Relaxed structures: ZnBi

Films of ZnBi with (010) faces were cut to different thicknesses. Each has the bulk's composition, and bare surfaces. The in-plane lattice was held at the bulk's, and all atoms relaxed.

ZnBi (Pbca), relaxed in PBE (VASP):
{"group": "Pbca", "cell": {"a": 6.524, "b": 8.118, "c": 8.476}, "sites": [["Bi", "8c", 0.1427, 0.0891, 0.1139], ["Zn", "8c", 0.0421, 0.6013, 0.8772]]}

The (010) surface of ZnBi (Pbca), 4.1 Å film, relaxed in PBE (VASP):
8
Lattice="8.4763 0 0 0 6.5245 0 0 0 14.6447" pbc="T T F"
Bi 0.537 2.36 6.194
Bi 3.701 5.622 6.194
Zn 3.052 2.82 7.143
Zn 1.186 6.083 7.143
Zn 7.291 0.442 7.502
Zn 5.424 3.704 7.502
Bi 4.775 0.902 8.451
Bi 7.939 4.164 8.451

The (010) surface of ZnBi (Pbca), 8.1 Å film, relaxed in PBE (VASP):
16
Lattice="8.4763 0 0 0 6.5245 0 0 0 18.7038" pbc="T T F"
Bi 0.92 1.8 6.449
Bi 3.318 5.062 6.449
Bi 5.027 0.791 7.737
Bi 7.687 4.053 7.737
Zn 2.69 2.904 8.302
Zn 1.549 6.166 8.302
Zn 7.755 1.029 8.59
Zn 4.959 4.292 8.59
Zn 3.517 1.029 10.114
Zn 0.721 4.292 10.114
Zn 6.928 2.904 10.401
Zn 5.787 6.166 10.401
Bi 0.789 0.791 10.967
Bi 3.449 4.053 10.967
Bi 5.158 1.8 12.255
Bi 7.556 5.062 12.255

The (010) surface of ZnBi (Pbca), 12.2 Å film, relaxed in PBE (VASP):
24
Lattice="8.4763 0 0 0 6.5245 0 0 0 22.7629" pbc="T T F"
Bi 0.9 2.451 6.276
Bi 3.338 5.713 6.276
Zn 7.541 0.801 7.523
Zn 5.173 4.063 7.523
Zn 1.517 0.106 8.107
Bi 4.905 1.14 8.065
Zn 2.721 3.369 8.107
Bi 7.809 4.402 8.065
Zn 7.564 3.007 10.438
Zn 5.151 6.269 10.438
Bi 1.05 0.93 10.762
Bi 3.188 4.192 10.762
Bi 5.289 2.332 12
Bi 7.426 5.594 12
Zn 3.325 0.256 12.325
Zn 0.913 3.518 12.325
Bi 0.667 2.122 14.698
Zn 5.755 3.156 14.655
Bi 3.571 5.384 14.698
Zn 6.959 6.418 14.655
Zn 3.303 2.461 15.24
Zn 0.935 5.723 15.24
Bi 5.138 0.811 16.487
Bi 7.576 4.074 16.487
